Ni9Ga3C (P4/mmm)

The starting structure is that of Ni9Al3C (P4/mmm), with Al replaced by Ga.

Method
Structure relaxed by PBE in the program VASP. Relaxed separately: the machine-learned potential PET-OMat-S.

Computing times, on virtual CPUs of a shared server
Method | k-points | One run
PBE (VASP) | 8×8×3 | 3.3 min on 4 CPUs
PET-OMat-S | n/a | under 1 s on 1 CPU
One run is the wall time to compute the 13-atom cell from scratch, at fixed geometry with those k-points, plus any analysis of its bands, orbitals and charges, which differs between methods.

The density of states is a broadened average over interpolated bands, and can be 20% or more from the value at the Fermi level itself. The properties listed below are for a state with no moment on Ni. The formation energy's elemental references include diamond-cubic C. The k-mesh alone can make changes of about 3% in the density of states, so its trend here is hardly resolved. A review of the runs doubts the density of states, as the average over energy may be far from the value at the Fermi level itself, and can even change the other way.

Properties
Property | Method and value
Formation energy (eV/atom) | PBE gives −0.238, PET-OMat-S gives −0.231
Volume per atom (Å³) | PBE gives 11.30, PET-OMat-S gives 11.20
Bulk modulus (GPa) | PET-OMat-S gives 182
Density of states within 0.4 eV of E_F (states/eV per atom) | PBE gives 0.69

It has no band gap in PBE, and the states at the Fermi level are mainly Ni d.

Stability
At 0 K, PET-OMat-S finds it unstable, with imaginary vibration in a supercell of 52 atoms (down to 49i cm⁻¹).

Structure
The crystal is tetragonal (P4/mmm). Its primitive cell in POSCAR format:
Ni9Ga3C
1.0
-3.7226 0 0
0 -3.7226 0
0 0 10.6049
C Ni Ga
1 9 3
Direct
0.5 0.5 0
0.5 0.5 0.8246
0.5 0.5 0.1754
0.5 0.5 0.5
0.5 0 0
0.5 0 0.3395
0.5 0 0.6605
0 0.5 0
0 0.5 0.3395
0 0.5 0.6605
0 0 0.8151
0 0 0.1849
0 0 0.5